Trigonal CaInMnF6 from first principles

This crystal was modelled from CaInVF6 (P312) by replacing V by Mn.

Our DFT code relaxed the cell in PBEsol, with our DFT code's soft PAW datasets, plane waves to 420 eV, Gaussian smearing of 0.1 eV. A copy was also relaxed with the machine-learned potential SevenNet-l3i5.

Computing times, on virtual CPUs of a shared Intel Xeon server
Method | k-points | One run
PBEsol (our DFT code) | 7×7×6 | 2.4 min on 1 CPU
SevenNet-l3i5 | n/a | under 1 s on 1 CPU
PBEsol+DMFT (w2dynamics) | 6×8×8 | not given
One run is the wall time to compute the 9-atom cell from scratch, at fixed geometry with those k-points, plus any analysis of its bands, orbitals and charges, which differs between methods. DMFT's k-points and times are for primitive cells, which can have fewer atoms, and one run covers its bands and all the iterations of its loop.

A machine-learned potential finds that this structure, once disturbed, distorts and gains at least 57 meV per atom. Relaxed with PBEsol (VASP) in place of PBEsol (our DFT code), this cell has proportions that differ by 4%, so its geometry is uncertain. PBEsol often misses the gap of magnetic compounds like this one. The formation energy's elemental references include antiferromagnetic fcc Mn. Bulk CaInMnF6 was computed with parallel spins. At its relaxed geometry under PBEsol, the lower of two antiparallel starts ends about 25 meV per magnetic atom higher, and no other order was tried.

The crystal is trigonal (P312). Its primitive cell in POSCAR format:
CaInMnF6
1.0
0 2.8311 -4.9036
0 2.8311 4.9036
5.3866 0 0
F Ca Mn In
6 1 1 1
Direct
0.3726 0.054 0.7985
0.946 0.3186 0.7985
0.6814 0.6274 0.7985
0.946 0.6274 0.2015
0.6814 0.054 0.2015
0.3726 0.3186 0.2015
0 0 0
0.6667 0.3333 0
0.3333 0.6667 0.5

Property | Method and value
Formation energy (eV/atom) | PBEsol gives −2.681
Spin moment per atom (μB) | PBEsol gives 0.44
Volume per atom (Å³) | PBEsol gives 16.62, SevenNet-l3i5 gives 15.89
Bulk modulus (GPa) | SevenNet-l3i5 gives 52

It has no band gap in PBEsol, and the states at the Fermi level are mainly Mn d and F p. In VASP, PBEsol gives a volume per atom of 15.99 Å³. SOGGA11 in the program VASP has no result, as it relaxes the parent to another structure. r2SCAN in our DFT code has no result, as it relaxes the crystal to another structure. Dynamical mean-field theory (PBEsol+DMFT in w2dynamics; U = 6.8 eV and J = 0.76 eV on Mn d; a static U of 12 eV on F p) describes the paramagnet at 600 K. Such results depend on U and J, and some true Mott insulators stay metals. The paramagnet is a metal whose carriers scatter off the localised d electrons of Mn, so no mass enhancement is given. It has unscreened d moments of up to 4.8 μB.

At 0 K, PBEsol finds it unstable, with imaginary vibration at the zone centre (down to 261i cm⁻¹).